Crystal record: CsRbHOCl (P1)

The starting structure is a calculated one from the Alexandria database (agm002082181).

Our DFT code relaxed the cell in r2SCAN, with our DFT code's soft PAW datasets, plane waves to 500 eV, Gaussian smearing of 0.02 eV. That geometry also served for G0W0@HSE06 (VASP). A copy was also relaxed with PBEsol (our DFT code).

Computing times, on virtual CPUs of a shared AMD EPYC server
Method | k-points | One run
r2SCAN (our DFT code) | 6×6×4 | 84 s on 1 CPU
r2SCAN (VASP) | 6×6×4 | not given
PBEsol (our DFT code) | 6×6×4 | 45 s on 1 CPU
r2SCAN+D3(BJ) (our DFT code) | 6×6×4 | 45 s on 1 CPU
HSE06 (our DFT code) | 6×6×4 | 1.7 min on 2 CPUs
HISS (our DFT code) | 4×4×3 | 67 s on 1 CPU
G0W0@HSE06 (VASP) | 4×4×2 | not given
evGW0@r2SCAN (VASP) | 4×4×2 | not given
G0W0+BSE (VASP) | 6×6×4 | not given
One run is the wall time to compute the 5-atom cell from scratch, at fixed geometry with those k-points, plus any analysis of its bands, orbitals and charges, which differs between methods. Semilocal runs correct the energies, forces and stresses of HISS (our DFT code) for a coarse k-mesh, and a single run's time leaves them out. The time of a method with +BSE in its name includes its semilocal bands and screening, but not the run whose gap it borrows.

The relaxed crystal lies within 0.1 Å of the higher symmetry Cm. In a test of crystals so near a higher symmetry, about one in twenty had stopped over 1 meV per atom short of its minimum. The G0W0@HSE06 gap is rough, as its basis and k-mesh aren't fully converged.

Property | r2SCAN | G0W0@HSE06 | PBEsol
Band gap (eV) | 3.77 | 6.03 | 3.17
Formation energy (eV/atom) | −1.717 | n/a | −1.592
Volume per atom (Å³) | 27.39 | n/a | 26.29
Mean static permittivity | n/a | n/a | 8.4
Harmonic-mean electron mass (m_e) | 0.434 | n/a | 0.411
Long-wavelength refractive index | n/a | n/a | 1.59

In r2SCAN the gap is indirect; the valence edge is mainly O p. The self-consistent evGW0@r2SCAN in the program VASP gives a band gap of 6.02 eV. Local-orbital LDA in the program CP2K has no result, as its relaxation didn't settle in 14 steps. Excitons were added by the Bethe-Salpeter equation (G0W0+BSE, in VASP), on PBEsol bands moved rigidly to the gap of G0W0@HSE06. In tests, such excitons' binding energies lay up to 35% above those of published calculations. The ions are held still. In a polar crystal their screening weakens the real binding, at times severalfold if it is well under 1 eV. The equation's k-mesh and limited bands can put its refractive index 5% off, or 10% near the absorption edge. Too narrow a borrowed gap puts the excitons too low by as much, and an index too high. In G0W0+BSE, the lowest direct exciton's binding energy is 1.07 eV, the lowest bright exciton's energy is 5.02 eV and the mean refractive index at 589 nm is 1.62. The binding energy counts from the smallest direct gap, and that exciton is bright.

At 0 K, r2SCAN finds no imaginary vibration at the zone centre, though PBEsol finds almost no stiffness against one strain.

The crystal is triclinic (P1). Its primitive cell in extended XYZ format, in Å:
5
Lattice="0.0258 -4.4821 -0.0193 4.4879 -0.0015 -0.0204 1.0638 -1.0982 6.7981" pbc="T T T"
H 3.501 -3.494 6.075
O 2.287 -2.248 0.217
Cl 4.544 -4.492 3.585
Rb 2.3 -2.263 2.84
Cs 1.132 -1.143 6.773

Rb has 4 Cl at 3.25 to 3.29 and 1 O at 2.62 Å.